Crystal record: Al4Te4BrClI2 (P1)

Al4Te4BrClI2 was modelled from Al2Te2ClI (Cm) by replacing 50% of the Cl by Br in an ordered pattern.

How was it computed?
Structure relaxed by rVV10 in our DFT code. Also run on that structure: G0W0@PBEsol (VASP).

Computing times, on virtual CPUs of a shared Intel Xeon server
Method | k-points | One run
rVV10 (our DFT code) | 4×4×3 | 3.5 min on 1 CPU
r2SCAN+D3(BJ) (our DFT code) | 4×4×3 | 2.6 min on 1 CPU
DSH (VASP) | 2×2×2 | not given
HSE06+D3(BJ) (our DFT code) | 2×2×2 | 2.5 min on 1 CPU
G0W0@PBEsol (VASP) | 2×2×2 | not given
evGW0@r2SCAN (VASP) | 2×2×2 | not given
One run is the wall time to compute the 12-atom cell from scratch, at fixed geometry with those k-points, plus any analysis of its bands, orbitals and charges, which differs between methods. One run of DSH (VASP) leaves out the run for its permittivity. Semilocal runs correct the energies, forces and stresses of HSE06+D3(BJ) (our DFT code) for a coarse k-mesh, and a single run's time leaves them out.

The G0W0@PBEsol gap is rough, as its basis and k-mesh aren't fully converged. Spin-orbit coupling is left out of the properties listed below, though the crystal holds I and Te. The formation energy's elemental references include the Br2 molecule and the I2 molecule. The geometry comes from the rVV10 functional, which tends to make lattice constants too large, by up to about 3%.

Where are the atoms?
The crystal is triclinic (P1). Its primitive cell in fractional coordinates:
a, b, c = 7.665, 7.667, 8.183 Å; α, β, γ = 94.87°, 100.69°, 114.92°
Al 0.0168 0.9894 0.0165
Al 0.5201 0.4888 0.0147
Al 0.2221 0.1227 0.6902
Al 0.7266 0.6186 0.6881
Br 0.4545 0.6572 0.2223
Cl 0.9527 0.1474 0.2053
Te 0.9005 0.6035 0.0048
Te 0.3972 0.1029 0.004
Te 0.3463 0.5088 0.7002
Te 0.8414 0.0046 0.7007
I 0.289 0.9404 0.4575
I 0.798 0.433 0.4601

What does the calculation predict?
Method | Band gap (eV) | Formation energy (eV/atom) | Volume per atom (Å³) | Bulk modulus (GPa)
rVV10 | 1.56 | −0.805 | 35.11 | 14
G0W0@PBEsol | 3.06 | n/a | n/a | n/a

In rVV10 the gap is indirect; the valence edge is mainly I p and Te p; the conduction edge is mainly Al s and Te p. The self-consistent evGW0@r2SCAN in the program VASP gives a band gap of 3.41 eV.

What is known of its stability?
At 0 K, rVV10 finds no imaginary vibration at the zone centre, though the hybrid HSE06+D3(BJ) in our DFT code finds almost no stiffness against one strain.